Relaxed structures: KClF2

In KClF2, one Cl atom in 8 was replaced by Se or Br. All runs used one cell of 32 atoms, in which the atoms and the lattice relaxed.

KClF2 (R-3m), relaxed in r2SCAN:
{"group": "R-3m", "cell": {"a": 4.338, "c": 16.831}, "sites": [["Cl", "3b", 0, 0, 0.5], ["F", "6c", 0, 0, 0.3887], ["K", "3a", 0, 0, 0]]}

KClF2 (R-3m), relaxed in r2SCAN+D3(BJ)-ATM:
{"group": "R-3m", "cell": {"a": 4.315, "c": 16.751}, "sites": [["Cl", "3b", 0, 0, 0.5], ["F", "6c", 0, 0, 0.3883], ["K", "3a", 0, 0, 0]]}

Se substituting for Cl in KClF2 (R-3m), 1 in 8, spin-polarized, relaxed in r2SCAN:
{"group": "R-3m", "cell": {"a": 8.625, "c": 33.979}, "sites": [["Cl", "3b", 0, 0, 0.5], ["Cl", "9d", 0, 0.5, 0.5], ["Cl", "9e", 0, 0.5, 0], ["F", "6c", 0, 0, 0.0582], ["F", "6c", 0, 0, 0.445], ["F", "18h", 0.0134, 0.5067, 0.055], ["F", "18h", 0.0164, 0.5082, 0.4449], ["K", "6c", 0, 0, 0.2582], ["K", "18h", 0.0017, 0.5009, 0.7537], ["Se", "3a", 0, 0, 0]]}

Se substituting for Cl in KClF2 (R-3m), 1 in 8, spin-polarized, relaxed in PBEsol:
{"group": "R-3m", "cell": {"a": 8.609, "c": 34.393}, "sites": [["Cl", "3a", 0, 0, 0], ["Cl", "9d", 0, 0.5, 0.5], ["Cl", "9e", 0, 0.5, 0], ["F", "6c", 0, 0, 0.0543], ["F", "6c", 0, 0, 0.4426], ["F", "18h", 0.0069, 0.5034, 0.5543], ["F", "18h", 0.0089, 0.5044, 0.9457], ["K", "6c", 0, 0, 0.246], ["K", "18h", 0.0005, 0.5002, 0.2522], ["Se", "3b", 0, 0, 0.5]]}

Se substituting for Cl in KClF2 (R-3m), 1 in 8, spin-polarized, relaxed in r2SCAN+D3(BJ)-ATM:
{"group": "R-3m", "cell": {"a": 8.553, "c": 33.878}, "sites": [["Cl", "3b", 0, 0, 0.5], ["Cl", "9d", 0, 0.5, 0.5], ["Cl", "9e", 0, 0.5, 0], ["F", "6c", 0, 0, 0.0583], ["F", "6c", 0, 0, 0.445], ["F", "18h", 0.0175, 0.5088, 0.0551], ["F", "18h", 0.022, 0.511, 0.4449], ["K", "6c", 0, 0, 0.2608], ["K", "18h", 0.0027, 0.5013, 0.7547], ["Se", "3a", 0, 0, 0]]}

Br substituting for Cl in KClF2 (R-3m), 1 in 8, relaxed in r2SCAN:
{"group": "R-3m", "cell": {"a": 8.661, "c": 33.819}, "sites": [["Br", "3b", 0, 0, 0.5], ["Cl", "3a", 0, 0, 0], ["Cl", "9d", 0, 0.5, 0.5], ["Cl", "9e", 0, 0.5, 0], ["F", "6c", 0, 0, 0.0552], ["F", "6c", 0, 0, 0.4415], ["F", "18h", 0.011, 0.5055, 0.5553], ["F", "18h", 0.0132, 0.5066, 0.9447], ["K", "6c", 0, 0, 0.2431], ["K", "18h", 0.001, 0.5005, 0.2531]]}

Br substituting for Cl in KClF2 (R-3m), 1 in 8, relaxed in PBEsol:
{"group": "R-3m", "cell": {"a": 8.636, "c": 34.259}, "sites": [["Br", "3a", 0, 0, 0], ["Cl", "3b", 0, 0, 0.5], ["Cl", "9d", 0, 0.5, 0.5], ["Cl", "9e", 0, 0.5, 0], ["F", "6c", 0, 0, 0.0577], ["F", "6c", 0, 0, 0.4455], ["F", "18h", 0.0048, 0.5024, 0.0546], ["F", "18h", 0.0062, 0.5031, 0.4454], ["K", "6c", 0, 0, 0.2528], ["K", "18h", 0.0002, 0.5001, 0.2484]]}

Br substituting for Cl in KClF2 (R-3m), 1 in 8, relaxed in r2SCAN+D3(BJ)-ATM:
{"group": "R-3m", "cell": {"a": 8.597, "c": 33.704}, "sites": [["Br", "3a", 0, 0, 0], ["Cl", "3b", 0, 0, 0.5], ["Cl", "9d", 0, 0.5, 0.5], ["Cl", "9e", 0, 0.5, 0], ["F", "6c", 0, 0, 0.0587], ["F", "6c", 0, 0, 0.4447], ["F", "18h", 0.0138, 0.5069, 0.0554], ["F", "18h", 0.0166, 0.5083, 0.4446], ["K", "6c", 0, 0, 0.2587], ["K", "18h", 0.0016, 0.5008, 0.7537]]}
